Relaxed structures: InGaAl2N4

In InGaAl2N4, every Al atom was replaced by B, Sc or Sb. Each began in the structure of InGaAl2N4, and the atoms and the lattice relaxed within its symmetry.

InGaSc2N4 (P3m1), relaxed in PBEsol (ABINIT):
{"group": "P3m1", "cell": {"a": 3.438, "c": 10.754}, "sites": [["Ga", "1a", 0, 0, 0.7451], ["In", "1c", "2/3", "1/3", 0.9935], ["N", "1a", 0, 0, 0.4431], ["N", "1a", 0, 0, 0.9262], ["N", "1c", "2/3", "1/3", 0.1966], ["N", "1c", "2/3", "1/3", 0.6961], ["Sc", "1a", 0, 0, 0.2495], ["Sc", "1c", "2/3", "1/3", 0.4999]]}

InGaSb2N4 (P3m1), held on the lattice of InGaAl2N4, relaxed in PBEsol (ABINIT):
{"group": "P3m1", "cell": {"a": 3.227, "c": 10.556}, "sites": [["Ga", "1a", 0, 0, 0.7535], ["In", "1c", "2/3", "1/3", 0.9785], ["N", "1a", 0, 0, 0.4178], ["N", "1a", 0, 0, 0.9276], ["N", "1c", "2/3", "1/3", 0.1708], ["N", "1c", "2/3", "1/3", 0.7336], ["Sb", "1a", 0, 0, 0.2388], ["Sb", "1c", "2/3", "1/3", 0.5294]]}
